Relaxed structures: MgHg2Te3

Hydrostatic pressure was applied to MgHg2Te3. The atoms and the lattice relaxed at each pressure.

MgHg2Te3 (Imm2), relaxed in OFR2 (VASP):
{"group": "Imm2", "cell": {"a": 4.608, "b": 13.744, "c": 6.453}, "sites": [["Hg", "4d", 0, 0.3334, 0.9996], ["Mg", "2a", 0, 0, 0.0035], ["Te", "2b", 0, 0.5, 0.7417], ["Te", "4d", 0, 0.1642, 0.7528]]}

MgHg2Te3 (Imm2), relaxed in PBEsol+D3(BJ) (SIESTA):
{"group": "Imm2", "cell": {"a": 4.588, "b": 13.684, "c": 6.369}, "sites": [["Hg", "4d", 0, 0.3357, 0.9979], ["Mg", "2a", 0, 0, 0.0009], ["Te", "2b", 0, 0.5, 0.259], ["Te", "4d", 0, 0.1665, 0.2471]]}

MgHg2Te3 (Imm2), at 2 GPa, relaxed in HSE06 (our DFT code):
{"group": "Imm2", "cell": {"a": 4.57, "b": 13.634, "c": 6.4}, "sites": [["Hg", "4d", 0, 0.3335, 0.9995], ["Mg", "2a", 0, 0, 0.0034], ["Te", "2b", 0, 0.5, 0.742], ["Te", "4d", 0, 0.1642, 0.7528]]}

MgHg2Te3 (Imm2), at 2 GPa, relaxed in PBEsol (our DFT code):
{"group": "Imm2", "cell": {"a": 4.548, "b": 13.545, "c": 6.346}, "sites": [["Hg", "4d", 0, 0.3333, 0.9998], ["Mg", "2a", 0, 0, 0.0038], ["Te", "2b", 0, 0.5, 0.7431], ["Te", "4d", 0, 0.1646, 0.7517]]}

MgHg2Te3 (Imm2), at 2 GPa, relaxed in r2SCAN (our DFT code):
{"group": "Imm2", "cell": {"a": 4.578, "b": 13.645, "c": 6.401}, "sites": [["Hg", "4d", 0, 0.3332, 0.0007], ["Mg", "2a", 0, 0, 0.9956], ["Te", "2b", 0, 0.5, 0.2588], ["Te", "4d", 0, 0.1638, 0.2471]]}

MgHg2Te3 (Imm2), at 2 GPa, relaxed in OFR2 (VASP):
{"group": "Imm2", "cell": {"a": 4.547, "b": 13.542, "c": 6.35}, "sites": [["Hg", "4d", 0, 0.3335, 0.0004], ["Mg", "2a", 0, 0, 0.996], ["Te", "2b", 0, 0.5, 0.2596], ["Te", "4d", 0, 0.1637, 0.2468]]}

MgHg2Te3 (Imm2), at 2 GPa, relaxed in PBEsol+D3(BJ) (SIESTA):
{"group": "Imm2", "cell": {"a": 4.544, "b": 13.552, "c": 6.239}, "sites": [["Hg", "4d", 0, 0.3372, 0.9968], ["Mg", "2a", 0, 0, 0.0028], ["Te", "2b", 0, 0.5, 0.2627], ["Te", "4d", 0, 0.1669, 0.2455]]}

MgHg2Te3 (Imm2), at 4 GPa, relaxed in HSE06 (our DFT code):
{"group": "Imm2", "cell": {"a": 4.519, "b": 13.461, "c": 6.31}, "sites": [["Hg", "4d", 0, 0.3334, 0.9995], ["Mg", "2a", 0, 0, 0.0042], ["Te", "2b", 0, 0.5, 0.7408], ["Te", "4d", 0, 0.1637, 0.753]]}

MgHg2Te3 (Imm2), at 4 GPa, relaxed in PBEsol (our DFT code):
{"group": "Imm2", "cell": {"a": 4.502, "b": 13.375, "c": 6.252}, "sites": [["Hg", "4d", 0, 0.3333, 0.9999], ["Mg", "2a", 0, 0, 0.0047], ["Te", "2b", 0, 0.5, 0.7414], ["Te", "4d", 0, 0.164, 0.752]]}

MgHg2Te3 (Imm2), at 4 GPa, relaxed in r2SCAN (our DFT code):
{"group": "Imm2", "cell": {"a": 4.528, "b": 13.471, "c": 6.31}, "sites": [["Hg", "4d", 0, 0.3331, 0.0008], ["Mg", "2a", 0, 0, 0.9947], ["Te", "2b", 0, 0.5, 0.2599], ["Te", "4d", 0, 0.1632, 0.247]]}

MgHg2Te3 (Imm2), at 4 GPa, relaxed in OFR2 (VASP):
{"group": "Imm2", "cell": {"a": 4.5, "b": 13.373, "c": 6.26}, "sites": [["Hg", "4d", 0, 0.3332, 0.9994], ["Mg", "2a", 0, 0, 0.0054], ["Te", "2b", 0, 0.5, 0.7394], ["Te", "4d", 0, 0.1631, 0.7532]]}

MgHg2Te3 (Imm2), at 4 GPa, relaxed in PBEsol+D3(BJ) (SIESTA) (doubtful: it relaxed to a cell whose proportions differ from the given one's by over 8%):
{"group": "Imm2", "cell": {"a": 4.544, "b": 13.694, "c": 5.929}, "sites": [["Hg", "4d", 0, 0.3463, 0.9882], ["Mg", "2a", 0, 0, 0.0225], ["Te", "2b", 0, 0.5, 0.2786], ["Te", "4d", 0, 0.1727, 0.2363]]}

MgHg2Te3 (Imm2), at 6 GPa, relaxed in HSE06 (our DFT code):
{"group": "Imm2", "cell": {"a": 4.479, "b": 13.313, "c": 6.229}, "sites": [["Hg", "4d", 0, 0.3333, 0.0005], ["Mg", "2a", 0, 0, 0.9948], ["Te", "2b", 0, 0.5, 0.2603], ["Te", "4d", 0, 0.1632, 0.2469]]}

MgHg2Te3 (Imm2), at 6 GPa, relaxed in PBEsol (our DFT code):
{"group": "Imm2", "cell": {"a": 4.468, "b": 13.232, "c": 6.164}, "sites": [["Hg", "4d", 0, 0.3331, 0.9999], ["Mg", "2a", 0, 0, 0.0061], ["Te", "2b", 0, 0.5, 0.74], ["Te", "4d", 0, 0.1634, 0.752]]}

MgHg2Te3 (Imm2), at 6 GPa, relaxed in r2SCAN (our DFT code):
{"group": "Imm2", "cell": {"a": 4.489, "b": 13.322, "c": 6.228}, "sites": [["Hg", "4d", 0, 0.3328, 0.9991], ["Mg", "2a", 0, 0, 0.0066], ["Te", "2b", 0, 0.5, 0.7392], ["Te", "4d", 0, 0.1626, 0.7529]]}

MgHg2Te3 (Imm2), at 6 GPa, relaxed in LDA (VASP):
{"group": "Imm2", "cell": {"a": 4.444, "b": 13.148, "c": 6.126}, "sites": [["Hg", "4d", 0, 0.333, 0.0002], ["Mg", "2a", 0, 0, 0.9933], ["Te", "2b", 0, 0.5, 0.2607], ["Te", "4d", 0, 0.163, 0.2478]]}

MgHg2Te3 (Imm2), at 6 GPa, relaxed in OFR2 (VASP):
{"group": "Imm2", "cell": {"a": 4.465, "b": 13.222, "c": 6.181}, "sites": [["Hg", "4d", 0, 0.3325, 0.001], ["Mg", "2a", 0, 0, 0.9922], ["Te", "2b", 0, 0.5, 0.2612], ["Te", "4d", 0, 0.1621, 0.2473]]}
